Crystal record: LuRe2FeO8 (P2/c)

The starting structure is that of LuCuW2O8 (P2/c), with Cu replaced by Fe, and W replaced by Re. With the Lu_3 pseudopotential, Lu's bonds to O and F come out up to about 1% shorter than in all-electron runs with the same functional, and volumes up to 4% smaller.

VASP relaxed the atoms and the lattice in PBE+U, with PBE PAW potentials (O, Fe_pv, Lu_3, Re), a 520 eV cutoff, Gaussian smearing of 0.05 eV, U = 5.3 eV on Fe d and 5×4×3 k-points along the computed cell's own vectors. r2SCAN was run once at that geometry, with no U, from the same starting spins. The spins are collinear and spin–orbit coupling is left out, so no moment has an orbital part. An atom's moment is the part within a sphere round it, so the atoms' moments needn't add up to the cell's. In a test, such moments on V to Ni lay typically 0.2 to 0.4 μB from measured ordered moments. In a test, a search of spin orders like the one below ended with antiparallel spins for three in four known antiferromagnets, and with parallel ones for seven in eight ferromagnets.

Computing times, on virtual CPUs of a shared server
Method | k-points | Work | Runs | Total CPU time
PBE+U (VASP) | 5×4×3 | 1 cell of 24 atoms, relaxed | 10 | 13 h
r2SCAN (VASP) | 5×4×3 | 1 cell of 24 atoms, fixed geometry | 1 | 13 h
A total includes any relaxation, mostly from another method's geometry, and further runs for band edges, spin states, other properties or references, whose cells and meshes can differ.

In a metal, r2SCAN tends to overstate moments. The PBE+U formation energy is against the pure elements, each relaxed by the same method but with no U on Fe. It includes the fitted corrections of Wang et al. (2021) that the Materials Project uses: −0.687 eV for each O and −2.256 eV for each Fe. In a test on known compounds, such values lay typically 0.05 eV per atom from measured enthalpies, and over 0.18 in one case of ten. It doesn't show whether the crystal is stable against other compounds.

Net spin moment of the 24-atom cell: PBE+U gives 0.00 μB, r2SCAN gives 0.00 μB
Formation energy: PBE+U gives −2.316 eV/atom
Volume: PBE+U gives 12.06 Å³ per atom

In PBE+U the state given has antiparallel spins that cancel, and no gap or one of under 0.1 eV. Its spins started with sizes of 5 μB on Fe. The crystal was first relaxed from a start with parallel spins, and one other pattern of signs was then tried at that geometry. That lay 3 meV per atom of Fe below the first state, so it was relaxed in its turn and is the one given. The first had parallel spins, with a net moment of 9.32 μB for this cell. So small a difference leaves the true order open. The relaxation kept the symmetry of the atoms and their starting spins. Any distortions of under 0.02 Å were then averaged out.

The crystal is monoclinic (P2/c). Its 24-atom cell in fractional coordinates:
a, b, c = 5.264, 5.647, 10.781 Å; α, β, γ = 90°, 115.43°, 90°
O 0.2535 0.3646 0.3626
O 0.7465 0.3646 0.1374
O 0.7465 0.6354 0.6374
O 0.2535 0.6354 0.8626
O 0.8422 0.9022 0.8935
O 0.1578 0.9022 0.6065
O 0.1578 0.0978 0.1065
O 0.8422 0.0978 0.3935
O 0.7552 0.6191 0.3714
O 0.2448 0.6191 0.1286
O 0.2448 0.3809 0.6286
O 0.7552 0.3809 0.8714
O 0.3406 0.8877 0.403
O 0.6594 0.1123 0.597
O 0.6594 0.8877 0.097
O 0.3406 0.1123 0.903
Fe 0.5 0.6773 0.75
Fe 0.5 0.3227 0.25
Lu 0 0.3233 0.75
Lu 0 0.6767 0.25
Re 0.2464 0.1643 0.4982
Re 0.7536 0.8357 0.5018
Re 0.7536 0.1643 0.0018
Re 0.2464 0.8357 0.9982

Spin moments in μB, in the same order of atoms:
PBE+U: 0.02 0.02 −0.02 −0.02 −0.01 −0.01 0.01 0.01 −0.02 −0.02 0.02 0.02 −0.02 0.02 −0.02 0.02 3.73 −3.73 0.00 0.00 0.67 −0.67 0.67 −0.67
r2SCAN: −0.02 −0.02 0.02 0.02 0.02 0.02 −0.02 −0.02 −0.07 −0.07 0.07 0.07 −0.03 0.03 −0.03 0.03 3.79 −3.78 0.02 −0.02 1.15 −1.15 1.15 −1.15